Monoclinic Ti8V4Pd3Au from first principles

This crystal was built from Ti2VAu (P42/mmc) by relaxing it anew from a structure of space group Ama2, then replacing 75% of the Au by Pd in an ordered pattern.

How was it computed?
Our DFT code relaxed the cell in r2SCAN, with our DFT code's soft PAW datasets, plane waves to 500 eV, Gaussian smearing of 0.1 eV. That geometry also served for the hybrid HSE06 (our DFT code). A copy was also relaxed with PBEsol (our DFT code).

Computing times, on virtual CPUs of a shared AMD EPYC server
Method | k-points | One run
r2SCAN (our DFT code) | 6×6×6 | 4.5 min on 2 CPUs
r2SCAN (VASP) | 6×6×6 | not given
PBEsol (our DFT code) | 6×6×6 | 4.1 min on 1 CPU
HSE06 (our DFT code) | 6×6×6 | 4 min on 16 CPUs
HSE12s (our DFT code) | 6×6×6 | 4.8 min on 16 CPUs
One run is the wall time to compute the 16-atom cell from scratch, at fixed geometry with those k-points, plus any analysis of its bands, orbitals and charges, which differs between methods.

HSE06 tends to make a metal's bands too wide and its moments too large, so a GGA is often nearer to measurement. The density of states is a broadened average over interpolated bands, and can be 20% or more from the value at the Fermi level itself.

Where are the atoms?
The crystal is monoclinic (Cm). Its primitive cell in POSCAR format:
Ti8V4Pd3Au
1.0
0 -0.0053 -6.9913
-4.9812 3.5 -3.493
4.9812 3.5 -3.493
Ti V Pd Au
8 4 3 1
Direct
0.0009 0.9978 0.999
0.9935 0.5012 0.502
0.9935 0.752 0.2512
0.0009 0.249 0.7478
0.4916 0.9989 0.2509
0.4916 0.5009 0.7489
0.7438 0.5 0.25
0.7445 0.9977 0.7477
0.4907 0.7552 0.0015
0.4907 0.2515 0.5052
0.2451 0.7496 0.4996
0.2455 0.246 0.996
0.9939 0.6254 0.8753
0.9939 0.1253 0.3754
0.4947 0.8745 0.6245
0.4945 0.3749 0.1249

What does the calculation predict?
Property | r2SCAN | HSE06 | PBEsol
Formation energy (eV/atom) | −0.295 | n/a | −0.317
Volume per atom (Å³) | 15.25 | n/a | 14.89
Density of states within 0.4 eV of E_F (states/eV per atom) | 0.96 | 0.60 | 1.02

It has no band gap in r2SCAN, and the states at the Fermi level are mainly Ti d and V d. It has none in HSE06 or HSE12s either.

What is known of its stability?
At 0 K, the machine-learned potential PET-OMAD-S finds no imaginary vibration at the zone centre.